Relaxed structures: PdNiGe

Films of PdNiGe with (11-20) faces were cut to different thicknesses. Each has the bulk's composition, and bare surfaces. Indices refer to the conventional cell of the ordered crystal (P3m1). The in-plane lattice was held at the bulk's, and all atoms relaxed.

The (11-20) surface of PdNiGe (P3m1), 4.1 Å film, relaxed in PBE (VASP):
12
Lattice="7.0635 0 0 0 5.9262 0 0 0 15.0338" pbc="T T F"
Pd 1.239 1.824 6.153
Ni 3.419 3.985 6.399
Ge 0.936 4.355 6.516
Ge 3.823 1.632 6.561
Ni 5.816 3.025 6.714
Pd 5.958 5.921 7.069
Pd 2.426 5.921 7.965
Ni 2.284 3.025 8.32
Ge 0.292 1.632 8.473
Ge 4.468 4.355 8.518
Ni 6.95 3.985 8.634
Pd 4.771 1.824 8.881

The (11-20) surface of PdNiGe (P3m1), 6.1 Å film, relaxed in PBE (VASP):
18
Lattice="7.0635 0 0 0 5.9262 0 0 0 17.0676" pbc="T T F"
Ge 4.169 1.815 5.979
Pd 6.071 0.27 6.412
Pd 1.674 1.577 6.393
Ge 1.01 4.331 6.501
Ni 5.984 3.059 7.164
Ni 3.243 3.537 7.189
Ge 7.001 1.291 8.534
Pd 4.328 1.443 8.534
Ni 1.303 3.055 8.534
Ge 4.621 4.816 8.534
Ni 6.864 4.918 8.534
Pd 2.219 5.672 8.534
Ni 5.984 3.059 9.903
Ni 3.243 3.537 9.879
Ge 1.01 4.331 10.567
Pd 6.071 0.27 10.655
Pd 1.674 1.577 10.675
Ge 4.169 1.815 11.089

The (11-20) surface of PdNiGe (P3m1), 8.1 Å film, relaxed in PBE (VASP):
24
Lattice="7.0635 0 0 0 5.9262 0 0 0 19.1014" pbc="T T F"
Ge 4.073 1.661 6.022
Pd 1.556 1.756 6.398
Ge 0.995 4.254 6.578
Pd 6.185 0.079 6.702
Ni 3.317 3.791 6.673
Ni 5.829 3.132 6.833
Ge 4.653 4.688 8.339
Ge 7.032 1.823 8.392
Pd 2.141 5.729 8.374
Pd 4.483 1.37 8.528
Ni 2.188 2.943 8.75
Ni 6.993 4.332 8.761
Ni 3.461 4.332 10.34
Ni 5.72 2.943 10.352
Pd 0.951 1.37 10.573
Ge 3.5 1.823 10.709
Pd 5.673 5.729 10.727
Ge 1.122 4.688 10.762
Ni 2.297 3.132 12.269
Pd 2.653 0.079 12.399
Ni 6.849 3.791 12.428
Ge 4.526 4.254 12.523
Pd 5.088 1.756 12.704
Ge 0.541 1.661 13.08
